Relaxed structures: NbPtS3Se

In NbPtS3Se, every Pt atom was replaced by Sn or Re. Each began in the structure of NbPtS3Se, and the atoms and the lattice relaxed within its symmetry.

NbSnS3Se (P3m1), relaxed in r2SCAN+rVV10:
{"group": "P3m1", "cell": {"a": 3.557, "c": 11.996}, "sites": [["Nb", "1b", "1/3", "2/3", 0.5094], ["S", "1a", 0, 0, 0.8711], ["S", "1c", "2/3", "1/3", 0.1216], ["S", "1c", "2/3", "1/3", 0.6284], ["Se", "1a", 0, 0, 0.3733], ["Sn", "1b", "1/3", "2/3", 0.9961]]}

NbSnS3Se (P3m1), relaxed in rVV10:
{"group": "P3m1", "cell": {"a": 3.616, "c": 11.884}, "sites": [["Nb", "1b", "1/3", "2/3", 0.5099], ["S", "1a", 0, 0, 0.8675], ["S", "1c", "2/3", "1/3", 0.1257], ["S", "1c", "2/3", "1/3", 0.6305], ["Se", "1a", 0, 0, 0.3702], ["Sn", "1b", "1/3", "2/3", 0.9962]]}

NbReS3Se (P3m1), spin-polarized, unstable to distortion according to a learned potential, relaxed in r2SCAN+rVV10:
{"group": "P3m1", "cell": {"a": 3.37, "c": 11.718}, "sites": [["Nb", "1b", "1/3", "2/3", 0.5092], ["Re", "1b", "1/3", "2/3", 0.9963], ["S", "1a", 0, 0, 0.8758], ["S", "1c", "2/3", "1/3", 0.1171], ["S", "1c", "2/3", "1/3", 0.6385], ["Se", "1a", 0, 0, 0.3632]]}

NbReS3Se (P3m1), spin-polarized, unstable to distortion according to a learned potential, relaxed in rVV10:
{"group": "P3m1", "cell": {"a": 3.405, "c": 11.794}, "sites": [["Nb", "1b", "1/3", "2/3", 0.5101], ["Re", "1b", "1/3", "2/3", 0.9958], ["S", "1a", 0, 0, 0.8735], ["S", "1c", "2/3", "1/3", 0.1184], ["S", "1c", "2/3", "1/3", 0.6404], ["Se", "1a", 0, 0, 0.3618]]}

NbSnS3Se (P3m1), held on the lattice of NbPtS3Se, relaxed in r2SCAN+rVV10:
{"group": "P3m1", "cell": {"a": 3.494, "c": 11.377}, "sites": [["Nb", "1b", "1/3", "2/3", 0.5092], ["S", "1a", 0, 0, 0.864], ["S", "1c", "2/3", "1/3", 0.1294], ["S", "1c", "2/3", "1/3", 0.6361], ["Se", "1a", 0, 0, 0.365], ["Sn", "1b", "1/3", "2/3", 0.9963]]}

NbSnS3Se (P3m1), held on the lattice of NbPtS3Se, relaxed in rVV10:
{"group": "P3m1", "cell": {"a": 3.55, "c": 11.297}, "sites": [["Nb", "1b", "1/3", "2/3", 0.5097], ["S", "1a", 0, 0, 0.8609], ["S", "1c", "2/3", "1/3", 0.1329], ["S", "1c", "2/3", "1/3", 0.6379], ["Se", "1a", 0, 0, 0.3624], ["Sn", "1b", "1/3", "2/3", 0.9963]]}
